Relaxed structures: Ti9Se2

Films of Ti9Se2 with (010) faces were cut to different thicknesses. Each has the bulk's composition, and bare surfaces. The in-plane lattice was held at the bulk's, and all atoms relaxed.

Ti9Se2 (Pbam), relaxed in PBEsol (Quantum ESPRESSO):
{"group": "Pbam", "cell": {"a": 6.718, "b": 15.327, "c": 3.422}, "sites": [["Se", "4h", 0.0195, 0.6966, 0.5], ["Ti", "2a", 0, 0, 0], ["Ti", "4g", 0.1106, 0.5769, 0], ["Ti", "4g", 0.2222, 0.7893, 0], ["Ti", "4h", 0.0967, 0.1403, 0.5], ["Ti", "4h", 0.221, 0.4428, 0.5]]}

The (010) surface of Ti9Se2 (Pbam), 7.7 Å film, relaxed in PBEsol (Quantum ESPRESSO):
11
Lattice="3.4219 0 0 0 6.7178 0 0 0 19.4494" pbc="T T F"
Se 1.711 0.14 6.638
Ti 0 4.885 6.881
Ti 1.711 2.783 7.651
Ti 0 0.767 8.5
Ti 1.711 5.262 8.889
Ti 0 3.359 9.725
Ti 1.711 1.456 10.56
Ti 0 5.951 10.949
Ti 1.711 3.935 11.798
Ti 0 1.833 12.568
Se 1.711 6.578 12.811

The (010) surface of Ti9Se2 (Pbam), 15.3 Å film, relaxed in PBEsol (Quantum ESPRESSO):
22
Lattice="3.4219 0 0 0 6.7178 0 0 0 27.1083" pbc="T T F"
Se 1.711 0.121 6.643
Ti 0 4.879 6.892
Ti 1.711 2.758 7.636
Ti 0 0.759 8.52
Ti 1.711 5.223 8.89
Ti 0 3.312 9.677
Ti 1.711 1.476 10.573
Ti 0 5.977 10.915
Ti 1.711 4.003 11.886
Se 1.711 6.586 12.726
Ti 0 1.854 12.963
Ti 0 5.213 14.146
Se 1.711 3.227 14.382
Ti 1.711 0.644 15.223
Ti 0 2.618 16.193
Ti 1.711 4.835 16.535
Ti 0 6.671 17.431
Ti 1.711 1.864 18.218
Ti 0 4.117 18.589
Ti 1.711 6.117 19.473
Ti 0 1.52 20.216
Se 1.711 3.48 20.465

The (010) surface of Ti9Se2 (Pbam), 23.0 Å film, relaxed in PBEsol (Quantum ESPRESSO):
33
Lattice="3.4219 0 0 0 6.7178 0 0 0 34.7672" pbc="T T F"
Se 1.711 0.122 6.642
Ti 0 4.879 6.891
Ti 1.711 2.759 7.636
Ti 0 0.76 8.517
Ti 1.711 5.225 8.888
Ti 0 3.312 9.68
Ti 1.711 1.476 10.574
Ti 0 5.98 10.914
Ti 1.711 4.005 11.877
Se 1.711 6.589 12.727
Ti 0 1.863 12.957
Ti 0 5.222 14.15
Se 1.711 3.229 14.372
Ti 1.711 0.651 15.227
Ti 0 2.616 16.205
Ti 1.711 4.848 16.51
Ti 0 0 17.384
Ti 1.711 1.87 18.257
Ti 0 4.102 18.562
Ti 1.711 6.066 19.541
Se 1.711 3.488 20.395
Ti 0 1.496 20.617
Ti 0 4.855 21.81
Se 1.711 0.129 22.041
Ti 1.711 2.713 22.89
Ti 0 0.737 23.853
Ti 1.711 5.241 24.193
Ti 0 3.406 25.087
Ti 1.711 1.493 25.879
Ti 0 5.958 26.25
Ti 1.711 3.959 27.131
Ti 0 1.839 27.876
Se 1.711 6.596 28.126
